Relaxed structures: HfZrS3Te

One point defect at a time was put into HfZrS3Te: S vacancy (site 1 of 3); S vacancy (site 2 of 3); Zr vacancy. The perfect cell has 24 atoms. Its lattice was held, and the atoms relaxed.

A neutral S vacancy (site 1 of 3) in HfZrS3Te (P3m1), 24-atom cell, relaxed in PBE+D3(BJ) (VASP):
{"group": "P3m1", "cell": {"a": 7.315, "c": 12.065}, "sites": [["Hf", "1a", 0, 0, 0.5103], ["Hf", "3d", 0.503, 0.0059, 0.5069], ["S", "1c", "2/3", "1/3", 0.3878], ["S", "1c", "2/3", "1/3", 0.8606], ["S", "3d", 0.1674, 0.3348, 0.3926], ["S", "3d", 0.1679, 0.3358, 0.8589], ["S", "3d", 0.3357, 0.1679, 0.6278], ["Te", "1b", "1/3", "2/3", 0.1404], ["Te", "3d", 0.3315, 0.1658, 0.1396], ["Zr", "1a", 0, 0, 0.972], ["Zr", "3d", 0.0002, 0.5001, 0.975]]}

A neutral S vacancy (site 2 of 3) in HfZrS3Te (P3m1), 24-atom cell, relaxed in PBE+D3(BJ) (VASP):
{"group": "P3m1", "cell": {"a": 7.315, "c": 12.065}, "sites": [["Hf", "1b", "1/3", "2/3", 0.5094], ["Hf", "3d", 0.3335, 0.1667, 0.5073], ["S", "1a", 0, 0, 0.3885], ["S", "1c", "2/3", "1/3", 0.6254], ["S", "3d", 0.0014, 0.5007, 0.3888], ["S", "3d", 0.1658, 0.3316, 0.6268], ["S", "3d", 0.5009, 0.0019, 0.8613], ["Te", "1c", "2/3", "1/3", 0.1379], ["Te", "3d", 0.165, 0.33, 0.1395], ["Zr", "1b", "1/3", "2/3", 0.9786], ["Zr", "3d", 0.3371, 0.1686, 0.9762]]}

A neutral Zr vacancy in HfZrS3Te (P3m1), 24-atom cell, relaxed in PBE+D3(BJ) (VASP):
{"group": "P3m1", "cell": {"a": 7.315, "c": 12.065}, "sites": [["Hf", "1b", "1/3", "2/3", 0.5099], ["Hf", "3d", 0.334, 0.167, 0.5139], ["S", "1a", 0, 0, 0.398], ["S", "1a", 0, 0, 0.8513], ["S", "1c", "2/3", "1/3", 0.6315], ["S", "3d", 0.0162, 0.5081, 0.8653], ["S", "3d", 0.1681, 0.3363, 0.6296], ["S", "3d", 0.5009, 0.0018, 0.3928], ["Te", "1c", "2/3", "1/3", 0.1332], ["Te", "3d", 0.1414, 0.2827, 0.1425], ["Zr", "3d", 0.3422, 0.1711, 0.9563]]}
